Relaxed structures: LaAg

In LaAg, every La atom was replaced by Li, Sc, Cd or Gd. Each began in the structure of LaAg, and the atoms and the lattice relaxed within its symmetry.

LiAg (Pm-3m), relaxed in r2SCAN:
{"group": "Pm-3m", "cell": {"a": 3.136}, "sites": [["Ag", "1a", 0, 0, 0], ["Li", "1b", 0.5, 0.5, 0.5]]}

GdAg (Pm-3m), spin-polarized, relaxed in r2SCAN:
{"group": "Pm-3m", "cell": {"a": 3.65}, "sites": [["Ag", "1a", 0, 0, 0], ["Gd", "1b", 0.5, 0.5, 0.5]]}

ScAg (Pm-3m), held on the lattice of LaAg, relaxed in r2SCAN:
{"group": "Pm-3m", "cell": {"a": 3.816}, "sites": [["Ag", "1a", 0, 0, 0], ["Sc", "1b", 0.5, 0.5, 0.5]]}
